Relaxed structures: Cd2HgZnTe4

In Cd2HgZnTe4, one Te atom in 16 (next to 1 Cd and 3 Hg) was replaced by As or Bi. All runs used one cell of 32 atoms, in which the atoms and the lattice relaxed.

Cd2HgZnTe4 (R3m), relaxed in r2SCAN+D3(BJ)-ATM:
{"group": "R3m", "cell": {"a": 4.533, "c": 44.661}, "sites": [["Cd", "3a", 0, 0, 0.252], ["Cd", "3a", 0, 0, 0.4997], ["Hg", "3a", 0, 0, 0.7469], ["Te", "3a", 0, 0, 0.189], ["Te", "3a", 0, 0, 0.4368], ["Te", "3a", 0, 0, 0.6839], ["Te", "3a", 0, 0, 0.9412], ["Zn", "3a", 0, 0, 0.0004]]}

Cd2HgZnTe4 (R3m), relaxed in revPBE0:
{"group": "R3m", "cell": {"a": 4.593, "c": 45.173}, "sites": [["Cd", "3a", 0, 0, 0.2519], ["Cd", "3a", 0, 0, 0.4997], ["Hg", "3a", 0, 0, 0.7474], ["Te", "3a", 0, 0, 0.1888], ["Te", "3a", 0, 0, 0.4366], ["Te", "3a", 0, 0, 0.6843], ["Te", "3a", 0, 0, 0.9409], ["Zn", "3a", 0, 0, 0.0003]]}

As substituting for Te (next to 1 Cd and 3 Hg) in Cd2HgZnTe4 (R3m), 1 in 16, relaxed in r2SCAN:
{"group": "R3m", "cell": {"a": 9.044, "c": 44.772}, "sites": [["As", "3a", 0, 0, 0.939], ["Cd", "3a", 0, 0, 0.7517], ["Cd", "3a", 0, 0, 0.9975], ["Cd", "9b", 0.0005, 0.5002, 0.9984], ["Cd", "9b", 0.1671, 0.3343, 0.0849], ["Hg", "3a", 0, 0, 0.2494], ["Hg", "9b", 0.1847, 0.3695, 0.5813], ["Te", "3a", 0, 0, 0.185], ["Te", "3a", 0, 0, 0.4419], ["Te", "3a", 0, 0, 0.6887], ["Te", "9b", 0.0006, 0.5003, 0.6885], ["Te", "9b", 0.1669, 0.3338, 0.7746], ["Te", "9b", 0.1672, 0.3344, 0.518], ["Te", "9b", 0.1707, 0.3414, 0.2689], ["Zn", "3a", 0, 0, 0.5014], ["Zn", "9b", 0.1672, 0.3344, 0.8338]]}

As substituting for Te (next to 1 Cd and 3 Hg) in Cd2HgZnTe4 (R3m), 1 in 16, relaxed in PBEsol:
{"group": "R3m", "cell": {"a": 8.959, "c": 44.331}, "sites": [["As", "3a", 0, 0, 0.0613], ["Cd", "3a", 0, 0, 0.0028], ["Cd", "3a", 0, 0, 0.2484], ["Cd", "9b", 0.0008, 0.5004, 0.2485], ["Cd", "9b", 0.1671, 0.3341, 0.3348], ["Hg", "3a", 0, 0, 0.7509], ["Hg", "9b", 0.033, 0.5165, 0.7518], ["Te", "3a", 0, 0, 0.3114], ["Te", "3a", 0, 0, 0.5582], ["Te", "3a", 0, 0, 0.815], ["Te", "9b", 0.0004, 0.5002, 0.5588], ["Te", "9b", 0.0009, 0.5005, 0.8153], ["Te", "9b", 0.0078, 0.5039, 0.0643], ["Te", "9b", 0.1673, 0.3345, 0.6448], ["Zn", "3a", 0, 0, 0.4986], ["Zn", "9b", 0.0006, 0.5003, 0.4994]]}

As substituting for Te (next to 1 Cd and 3 Hg) in Cd2HgZnTe4 (R3m), 1 in 16, relaxed in r2SCAN+D3(BJ)-ATM:
{"group": "R3m", "cell": {"a": 8.998, "c": 44.573}, "sites": [["As", "3a", 0, 0, 0.0608], ["Cd", "3a", 0, 0, 0.0023], ["Cd", "3a", 0, 0, 0.2483], ["Cd", "9b", 0.0011, 0.5006, 0.2485], ["Cd", "9b", 0.1668, 0.3336, 0.3351], ["Hg", "3a", 0, 0, 0.7506], ["Hg", "9b", 0.0365, 0.5182, 0.7521], ["Te", "3a", 0, 0, 0.3112], ["Te", "3a", 0, 0, 0.558], ["Te", "3a", 0, 0, 0.8149], ["Te", "9b", 0.0006, 0.5003, 0.5587], ["Te", "9b", 0.0011, 0.5006, 0.8154], ["Te", "9b", 0.0087, 0.5043, 0.0645], ["Te", "9b", 0.1668, 0.3336, 0.6448], ["Zn", "3a", 0, 0, 0.4985], ["Zn", "9b", 0.0012, 0.5006, 0.4995]]}

Bi substituting for Te (next to 1 Cd and 3 Hg) in Cd2HgZnTe4 (R3m), 1 in 16, spin-polarized, relaxed in r2SCAN:
{"group": "R3m", "cell": {"a": 9.082, "c": 45.248}, "sites": [["Bi", "3a", 0, 0, 0.9415], ["Cd", "3a", 0, 0, 0.005], ["Cd", "3a", 0, 0, 0.7518], ["Cd", "9b", 0.1677, 0.3354, 0.3318], ["Cd", "9b", 0.1677, 0.3354, 0.0854], ["Hg", "3a", 0, 0, 0.249], ["Hg", "9b", 0.1756, 0.3512, 0.5787], ["Te", "3a", 0, 0, 0.1849], ["Te", "3a", 0, 0, 0.4418], ["Te", "3a", 0, 0, 0.689], ["Te", "9b", 0.0002, 0.5001, 0.1831], ["Te", "9b", 0.167, 0.334, 0.7744], ["Te", "9b", 0.1696, 0.3392, 0.2693], ["Te", "9b", 0.1702, 0.3404, 0.023], ["Zn", "3a", 0, 0, 0.5002], ["Zn", "9b", 0.1682, 0.3363, 0.8331]]}

Bi substituting for Te (next to 1 Cd and 3 Hg) in Cd2HgZnTe4 (R3m), 1 in 16, spin-polarized, relaxed in PBEsol:
{"group": "R3m", "cell": {"a": 8.998, "c": 44.789}, "sites": [["Bi", "3a", 0, 0, 0.0589], ["Cd", "3a", 0, 0, 0.2482], ["Cd", "3a", 0, 0, 0.9955], ["Cd", "9b", 0.0018, 0.5009, 0.0013], ["Cd", "9b", 0.002, 0.501, 0.248], ["Hg", "3a", 0, 0, 0.7513], ["Hg", "9b", 0.0143, 0.5072, 0.7544], ["Te", "3a", 0, 0, 0.311], ["Te", "3a", 0, 0, 0.5583], ["Te", "3a", 0, 0, 0.8151], ["Te", "9b", 0.0006, 0.5003, 0.559], ["Te", "9b", 0.0054, 0.5027, 0.0639], ["Te", "9b", 0.0066, 0.5033, 0.3104], ["Te", "9b", 0.1668, 0.3336, 0.1502], ["Zn", "3a", 0, 0, 0.4998], ["Zn", "9b", 0.0025, 0.5013, 0.5001]]}

Bi substituting for Te (next to 1 Cd and 3 Hg) in Cd2HgZnTe4 (R3m), 1 in 16, spin-polarized, relaxed in r2SCAN+D3(BJ)-ATM:
{"group": "R3m", "cell": {"a": 9.034, "c": 45.048}, "sites": [["Bi", "3a", 0, 0, 0.0581], ["Cd", "3a", 0, 0, 0.2481], ["Cd", "3a", 0, 0, 0.9946], ["Cd", "9b", 0.0024, 0.5012, 0.2479], ["Cd", "9b", 0.0026, 0.5013, 0.0017], ["Hg", "3a", 0, 0, 0.7509], ["Hg", "9b", 0.019, 0.5095, 0.7547], ["Te", "3a", 0, 0, 0.3109], ["Te", "3a", 0, 0, 0.5581], ["Te", "3a", 0, 0, 0.815], ["Te", "9b", 0.0001, 0.5, 0.817], ["Te", "9b", 0.0008, 0.5004, 0.5589], ["Te", "9b", 0.0066, 0.5033, 0.0642], ["Te", "9b", 0.0079, 0.5039, 0.3103], ["Zn", "3a", 0, 0, 0.4996], ["Zn", "9b", 0.0033, 0.5016, 0.5002]]}
